Relaxed structures: Pd3Sn

In Pd3Sn, a fraction x of the Pd atoms was replaced by Ag. Every composition used one cell of 8 atoms with 6 of these sites, and the atoms and the lattice relaxed.

AgPd2Sn (P4/mmm), relaxed in r2SCAN (VASP):
{"group": "P4/mmm", "cell": {"a": 4.357, "c": 3.558}, "sites": [["Ag", "1c", 0.5, 0.5, 0], ["Pd", "2e", 0, 0.5, 0.5], ["Sn", "1a", 0, 0, 0]]}

AgPd2Sn (P4/mmm), relaxed in PBEsol (VASP):
{"group": "P4/mmm", "cell": {"a": 4.208, "c": 3.697}, "sites": [["Ag", "1c", 0.5, 0.5, 0], ["Pd", "2e", 0, 0.5, 0.5], ["Sn", "1a", 0, 0, 0]]}

AgPd2Sn (P4/mmm), relaxed in LDA (Quantum ESPRESSO):
{"group": "P4/mmm", "cell": {"a": 4.12, "c": 3.738}, "sites": [["Ag", "1c", 0.5, 0.5, 0], ["Pd", "2e", 0, 0.5, 0.5], ["Sn", "1a", 0, 0, 0]]}

Ag2PdSn (P4/mmm), relaxed in r2SCAN (VASP):
{"group": "P4/mmm", "cell": {"a": 4.012, "c": 4.406}, "sites": [["Ag", "2e", 0, 0.5, 0.5], ["Pd", "1c", 0.5, 0.5, 0], ["Sn", "1a", 0, 0, 0]]}

Ag2PdSn (P4/mmm), relaxed in PBEsol (VASP):
{"group": "P4/mmm", "cell": {"a": 3.98, "c": 4.335}, "sites": [["Ag", "2e", 0, 0.5, 0.5], ["Pd", "1c", 0.5, 0.5, 0], ["Sn", "1a", 0, 0, 0]]}

Ag2PdSn (P4/mmm), relaxed in LDA (Quantum ESPRESSO):
{"group": "P4/mmm", "cell": {"a": 3.936, "c": 4.273}, "sites": [["Ag", "2e", 0, 0.5, 0.5], ["Pd", "1c", 0.5, 0.5, 0], ["Sn", "1a", 0, 0, 0]]}

Ag2PdSn (P4/mmm), relaxed in mBEEF (VASP):
{"group": "P4/mmm", "cell": {"a": 3.992, "c": 4.395}, "sites": [["Ag", "2e", 0, 0.5, 0.5], ["Pd", "1c", 0.5, 0.5, 0], ["Sn", "1a", 0, 0, 0]]}

Ag5PdSn2 (I4/mmm), relaxed in PBEsol (VASP):
{"group": "I4/mmm", "cell": {"a": 5.769, "c": 8.482}, "sites": [["Ag", "2a", 0, 0, 0], ["Ag", "8f", 0.25, 0.25, 0.25], ["Pd", "2b", 0, 0, 0.5], ["Sn", "4c", 0, 0.5, 0]]}

Ag5PdSn2 (I4/mmm), relaxed in LDA (Quantum ESPRESSO):
{"group": "I4/mmm", "cell": {"a": 5.696, "c": 8.36}, "sites": [["Ag", "2a", 0, 0, 0], ["Ag", "8f", 0.25, 0.25, 0.25], ["Pd", "2b", 0, 0, 0.5], ["Sn", "4c", 0, 0.5, 0]]}

Ag3Sn (Pm-3m), relaxed in LDA (Quantum ESPRESSO):
{"group": "Pm-3m", "cell": {"a": 4.114}, "sites": [["Ag", "3c", 0, 0.5, 0.5], ["Sn", "1a", 0, 0, 0]]}

Ag3Sn (Pm-3m), relaxed in mBEEF (VASP):
{"group": "Pm-3m", "cell": {"a": 4.22}, "sites": [["Ag", "3c", 0, 0.5, 0.5], ["Sn", "1a", 0, 0, 0]]}
